Relaxed structures: ZnGa6SiN8

One point defect at a time was put into ZnGa6SiN8: N vacancy (next to 3 Ga and 1 Si); Ga vacancy (site 2 of 3). The perfect cell has 32 atoms. Its lattice was held, and the atoms relaxed.

A neutral N vacancy (next to 3 Ga and 1 Si) in ZnGa6SiN8 (P-42m), 32-atom cell, spin-polarized, relaxed in PBEsol (Quantum ESPRESSO):
31
Lattice="-4.4689 4.4689 0 -4.4689 -4.4689 0 4.4689 0 8.9118" pbc="T T T"
Si -4.499 0.03 0.002
Ga -2.32 -2.148 0.156
N -5.511 1.042 1.018
N -1.037 1.037 0.992
N -3.435 3.435 0.998
Ga -4.427 -2.258 2.2
Ga -6.69 -0.007 2.217
Ga -2.21 -0.042 2.2
Ga -4.462 2.221 2.217
N -5.59 -1.171 3.235
N -3.298 1.121 3.235
N -3.299 -3.33 3.282
N -1.139 -1.17 3.282
Zn -4.466 -0.003 4.449
Ga -2.215 2.215 4.428
Ga -2.235 -2.234 4.471
Zn 0.003 -0.003 4.467
N -1.151 -3.318 5.641
N 1.17 -1.17 5.618
N -3.32 -1.149 5.647
N -1.153 1.153 5.635
Ga 0.008 -2.232 6.681
Ga -2.25 0.026 6.689
Ga 2.232 -0.008 6.681
Ga -0.026 2.25 6.689
N -1.042 -1.029 7.9
N 1.029 1.042 7.9
N -3.436 1.061 7.928
N -1.061 3.436 7.928
Ga -2.241 -2.228 8.903
Si -4.468 -0.001 8.901
